Relaxed structures: KInCu2O4

In KInCu2O4, every K atom was replaced by Na or Rb. Each began in the structure of KInCu2O4, and the atoms and the lattice relaxed within its symmetry.

KInCu2O4 (Amm2), unstable to distortion according to a learned potential, relaxed in PBEsol (GPAW):
{"group": "Amm2", "cell": {"a": 3.843, "b": 3.336, "c": 16.0}, "sites": [["Cu", "2a", 0, 0, 0.9312], ["Cu", "2b", 0.5, 0, 0.0616], ["In", "2a", 0, 0, 0.6784], ["K", "2b", 0.5, 0, 0.3288], ["O", "2a", 0, 0, 0.0699], ["O", "2a", 0, 0, 0.8057], ["O", "2b", 0.5, 0, 0.1761], ["O", "2b", 0.5, 0, 0.9481]]}

RbInCu2O4 (Amm2), held on the lattice of KInCu2O4, spin-polarized, relaxed in PBEsol (GPAW):
{"group": "Amm2", "cell": {"a": 3.843, "b": 3.336, "c": 16.003}, "sites": [["Cu", "2a", 0, 0, 0.0697], ["Cu", "2b", 0.5, 0, 0.9372], ["In", "2a", 0, 0, 0.3243], ["O", "2a", 0, 0, 0.1986], ["O", "2a", 0, 0, 0.9272], ["O", "2b", 0.5, 0, 0.0485], ["O", "2b", 0.5, 0, 0.8245], ["Rb", "2b", 0.5, 0, 0.6699]]}
